Relaxed structures: Pb2AlTaO6

In Pb2AlTaO6, every Pb atom was replaced by Mg, Ca or Ba. Each began in the structure of Pb2AlTaO6, and the atoms and the lattice relaxed within its symmetry.

Pb2AlTaO6 (P4/mmm), relaxed in LDA (GPAW):
{"group": "P4/mmm", "cell": {"a": 3.908, "c": 7.744}, "sites": [["Al", "1d", 0.5, 0.5, 0.5], ["O", "2e", 0, 0.5, 0.5], ["O", "2f", 0, 0.5, 0], ["O", "2h", 0.5, 0.5, 0.2539], ["Pb", "2g", 0, 0, 0.2837], ["Ta", "1c", 0.5, 0.5, 0]]}

Pb2AlTaO6 (P4/mmm), relaxed in revTPSS (VASP):
{"group": "P4/mmm", "cell": {"a": 3.964, "c": 7.838}, "sites": [["Al", "1d", 0.5, 0.5, 0.5], ["O", "2e", 0, 0.5, 0.5], ["O", "2f", 0, 0.5, 0], ["O", "2h", 0.5, 0.5, 0.2543], ["Pb", "2g", 0, 0, 0.2831], ["Ta", "1c", 0.5, 0.5, 0]]}

Mg2AlTaO6 (P4/mmm), unstable to distortion according to a learned potential, relaxed in LDA (GPAW):
{"group": "P4/mmm", "cell": {"a": 3.787, "c": 7.589}, "sites": [["Al", "1d", 0.5, 0.5, 0.5], ["Mg", "2g", 0, 0, 0.3187], ["O", "2e", 0, 0.5, 0.5], ["O", "2f", 0, 0.5, 0], ["O", "2h", 0.5, 0.5, 0.2578], ["Ta", "1c", 0.5, 0.5, 0]]}

Mg2AlTaO6 (P4/mmm), unstable to distortion according to a learned potential, relaxed in revTPSS (VASP):
{"group": "P4/mmm", "cell": {"a": 3.836, "c": 7.679}, "sites": [["Al", "1d", 0.5, 0.5, 0.5], ["Mg", "2g", 0, 0, 0.318], ["O", "2e", 0, 0.5, 0.5], ["O", "2f", 0, 0.5, 0], ["O", "2h", 0.5, 0.5, 0.2584], ["Ta", "1c", 0.5, 0.5, 0]]}

Ca2AlTaO6 (P4/mmm), unstable to distortion according to a learned potential, relaxed in LDA (GPAW):
{"group": "P4/mmm", "cell": {"a": 3.835, "c": 7.624}, "sites": [["Al", "1d", 0.5, 0.5, 0.5], ["Ca", "2g", 0, 0, 0.2954], ["O", "2e", 0, 0.5, 0.5], ["O", "2f", 0, 0.5, 0], ["O", "2h", 0.5, 0.5, 0.2544], ["Ta", "1c", 0.5, 0.5, 0]]}

Ca2AlTaO6 (P4/mmm), unstable to distortion according to a learned potential, relaxed in revTPSS (VASP):
{"group": "P4/mmm", "cell": {"a": 3.894, "c": 7.728}, "sites": [["Al", "1d", 0.5, 0.5, 0.5], ["Ca", "2g", 0, 0, 0.2943], ["O", "2e", 0, 0.5, 0.5], ["O", "2f", 0, 0.5, 0], ["O", "2h", 0.5, 0.5, 0.2545], ["Ta", "1c", 0.5, 0.5, 0]]}

Ba2AlTaO6 (P4/mmm), relaxed in LDA (GPAW):
{"group": "P4/mmm", "cell": {"a": 3.963, "c": 7.923}, "sites": [["Al", "1d", 0.5, 0.5, 0.5], ["Ba", "2g", 0, 0, 0.2737], ["O", "2e", 0, 0.5, 0.5], ["O", "2f", 0, 0.5, 0], ["O", "2h", 0.5, 0.5, 0.2467], ["Ta", "1c", 0.5, 0.5, 0]]}

Ba2AlTaO6 (P4/mmm), relaxed in revTPSS (VASP):
{"group": "P4/mmm", "cell": {"a": 4.015, "c": 8.009}, "sites": [["Al", "1d", 0.5, 0.5, 0.5], ["Ba", "2g", 0, 0, 0.2743], ["O", "2e", 0, 0.5, 0.5], ["O", "2f", 0, 0.5, 0], ["O", "2h", 0.5, 0.5, 0.2474], ["Ta", "1c", 0.5, 0.5, 0]]}

Ca2AlTaO6 (P4/mmm), held on the lattice of Pb2AlTaO6, relaxed in PBE (VASP):
{"group": "P4/mmm", "cell": {"a": 3.987, "c": 7.907}, "sites": [["Al", "1d", 0.5, 0.5, 0.5], ["Ca", "2g", 0, 0, 0.2971], ["O", "2e", 0, 0.5, 0.5], ["O", "2f", 0, 0.5, 0], ["O", "2h", 0.5, 0.5, 0.2524], ["Ta", "1c", 0.5, 0.5, 0]]}

Ca2AlTaO6 (P4/mmm), held on the lattice of Pb2AlTaO6, relaxed in LDA (GPAW):
{"group": "P4/mmm", "cell": {"a": 3.908, "c": 7.744}, "sites": [["Al", "1d", 0.5, 0.5, 0.5], ["Ca", "2g", 0, 0, 0.297], ["O", "2e", 0, 0.5, 0.5], ["O", "2f", 0, 0.5, 0], ["O", "2h", 0.5, 0.5, 0.2531], ["Ta", "1c", 0.5, 0.5, 0]]}

Ca2AlTaO6 (P4/mmm), held on the lattice of Pb2AlTaO6, relaxed in revTPSS (VASP):
{"group": "P4/mmm", "cell": {"a": 3.963, "c": 7.839}, "sites": [["Al", "1d", 0.5, 0.5, 0.5], ["Ca", "2g", 0, 0, 0.2955], ["O", "2e", 0, 0.5, 0.5], ["O", "2f", 0, 0.5, 0], ["O", "2h", 0.5, 0.5, 0.2532], ["Ta", "1c", 0.5, 0.5, 0]]}
